Relaxed structures: As

The outermost plane of As on both faces of a (11-20) film of As was replaced by P or Sb. The film has 10 atoms in its cell. They relaxed, at the in-plane lattice that an earlier step gave it.

A (11-20) film of As, about 10 Å thick, relaxed in PBE (VASP):
10
Lattice="5.6794 -0.1719 0 -0.4446 4.1914 0 0 0 20.5832" pbc="T T F"
As 4.018 -0.023 6.622
As 1.216 4.043 6.622
As 4.188 1.922 8.26
As 1.047 2.097 8.26
As 4.005 0.101 10.292
As 1.23 3.918 10.292
As 4.188 1.922 12.323
As 1.047 2.097 12.323
As 4.018 -0.023 13.961
As 1.216 4.043 13.961

A (11-20) film of As, about 10 Å thick, with P for the outermost As, relaxed in PBE (VASP):
10
Lattice="5.6794 -0.1719 0 -0.4446 4.1914 0 0 0 20.3335" pbc="T T F"
P 3.884 -0.027 6.653
P 1.351 4.046 6.653
As 4.184 1.891 8.142
As 1.051 2.128 8.142
As 4.023 0.093 10.167
As 1.212 3.926 10.167
As 4.184 1.891 12.191
As 1.051 2.128 12.191
P 3.884 -0.027 13.681
P 1.351 4.046 13.681

A (11-20) film of As, about 10 Å thick, with Sb for the outermost As, relaxed in PBE (VASP):
10
Lattice="5.6794 -0.1719 0 -0.4446 4.1914 0 0 0 20.3335" pbc="T T F"
Sb 4.558 0.757 5.826
Sb 0.677 3.263 5.826
As 4.221 1.782 8.338
As 1.014 2.237 8.338
As 4.095 0.023 10.167
As 1.14 3.996 10.167
As 4.221 1.782 11.996
As 1.014 2.237 11.996
Sb 4.558 0.757 14.508
Sb 0.677 3.263 14.508
